Relaxed structures: MnPdNi6

In MnPdNi6, a fraction x of the Ni atoms was replaced by Co. Every composition used one cell of 8 atoms with 6 of these sites, and the atoms and the lattice relaxed.

MnPdNi6 (P-6m2), spin-polarized, relaxed in r2SCAN (VASP):
{"group": "P-6m2", "cell": {"a": 5.086, "c": 4.124}, "sites": [["Mn", "1a", 0, 0, 0], ["Ni", "3j", 0.5032, 0.0064, 0], ["Ni", "3k", 0.3441, 0.172, 0.5], ["Pd", "1d", "1/3", "2/3", 0.5]]}

MnPdCoNi5 (Amm2), spin-polarized, relaxed in PBEsol (GPAW):
{"group": "Amm2", "cell": {"a": 4.09, "b": 5.048, "c": 8.732}, "sites": [["Co", "2a", 0, 0, 0.5038], ["Mn", "2a", 0, 0, 0.9996], ["Ni", "2b", 0.5, 0, 0.8303], ["Ni", "4d", 0, 0.2431, 0.7481], ["Ni", "4e", 0.5, 0.2458, 0.5849], ["Pd", "2b", 0.5, 0, 0.3336]]}

MnPdCo3Ni3 (Pm), spin-polarized, relaxed in PBEsol (GPAW):
{"group": "Pm", "cell": {"a": 5.011, "b": 4.088, "c": 5.063, "beta": 119.61}, "sites": [["Co", "1a", 0.9914, 0, 0.4864], ["Co", "1b", 0.3375, 0.5, 0.1754], ["Co", "1b", 0.8377, 0.5, 0.176], ["Mn", "1a", 0.9967, 0, 0.9925], ["Ni", "1a", 0.5002, 0, 0.4905], ["Ni", "1a", 0.5007, 0, 0.0076], ["Ni", "1b", 0.8315, 0.5, 0.6635], ["Pd", "1b", 0.3376, 0.5, 0.6749]]}

MnPdCo5Ni (Amm2), spin-polarized, relaxed in PBEsol (GPAW):
{"group": "Amm2", "cell": {"a": 4.093, "b": 5.018, "c": 8.777}, "sites": [["Co", "2b", 0.5, 0, 0.8326], ["Co", "4d", 0, 0.2452, 0.7448], ["Co", "4e", 0.5, 0.249, 0.0869], ["Mn", "2a", 0, 0, 0.997], ["Ni", "2a", 0, 0, 0.5035], ["Pd", "2b", 0.5, 0, 0.3369]]}

MnPdCo6 (P-6m2), spin-polarized, relaxed in PBEsol (GPAW):
{"group": "P-6m2", "cell": {"a": 5.032, "c": 4.101}, "sites": [["Co", "3j", 0.5051, 0.0102, 0], ["Co", "3k", 0.3358, 0.1679, 0.5], ["Mn", "1a", 0, 0, 0], ["Pd", "1d", "1/3", "2/3", 0.5]]}
